Crystal record: BaAuSiGe2 (I4mm)

BaAuSiGe2 was modelled from BaAuAlGe2 (I4mm) by replacing Al by Si.

How was it computed?
The geometry is from r2SCAN (500 eV cutoff) under symmetry constraints. Values from PBEsol follow a separate relaxation.

Computing times, on virtual CPUs of a shared AMD EPYC server
Method | k-points | One run
r2SCAN | 9×9×9 | 79 s on 1 CPU
PBEsol | 9×9×9 | 45 s on 1 CPU
r2SCAN+SOC | 9×9×9 | 2.9 min on 1 CPU
HSE06 | 7×7×7 | 69 s on 4 CPUs
HSEsol+SOC | 7×7×7 | 3.3 min on 12 CPUs
One run is the wall time to compute the 5-atom cell from scratch, at fixed geometry with those k-points, plus any analysis of its bands, orbitals and charges, which differs between methods.

The plasma energy is the unscreened one, from the bands' slopes on the Fermi surface, which was sampled on a fine grid of its own, and not on the k-mesh. It is not the plasmon's energy, which is shifted by transitions between bands. Among metals that have been measured, Drude fits to optical data mostly come within 10% of such values for simple and noble metals. They are up to about 40% lower for transition metals and their compounds, and lower still for strongly correlated ones. The mean over directions is a root mean square, and can be far from the value in any one direction: here the values in the basal plane and along c differ by a factor of up to 2.3. Spin-orbit coupling can matter with Au: in tests on metals with 5d elements, it lowered the plasma energy by 5% typically and 17% at most. The resistivity is only the part that phonons cause in a perfect, ordered crystal, by the Boltzmann equation with harmonic phonons and no thermal expansion. In tests, half of 74 compounds measured 1.1 to 2 times r2SCAN's value, or 1.2 to 2.1 times PBEsol's, in part from their defects. A quarter measured more, carbides often several times as much, and a few about a third less than was computed. Spin-orbit coupling is left out, and can matter with Au: in tests with Ta, W, Re, Ir and Pt, leaving it out put the resistivity 4 to 36% low. The mean over directions is the inverse of the mean conductivity, and is near a polycrystal's value.

Where are the atoms?
The crystal is tetragonal (I4mm). Its primitive cell in POSCAR format:
BaAuSiGe2
1.0
-4.6378 0 0
0 4.6378 0
2.3189 -2.3189 -5.0865
Si Ge Ba Au
1 2 1 1
Direct
0.3776 0.3776 0.7552
0.7522 0.2522 0.5044
0.2522 0.7522 0.5044
0.9963 0.9963 0.9927
0.6265 0.6265 0.2529

What is known of its stability?
At 0 K, r2SCAN finds no imaginary vibration in a supercell of 135 atoms.

What does the calculation predict?
Method | Formation energy (eV/atom) | Volume per atom (Å³) | Resistivity from phonons at 300 K (mean over directions), in μΩ cm | Drude plasma energy (mean over directions), in eV
r2SCAN | −0.449 | 21.88 | 20.3 | 4.95
PBEsol | −0.512 | 21.24 | 17.3 | 4.96

It has no band gap in r2SCAN. It has none in HSE06 or HSEsol+SOC either.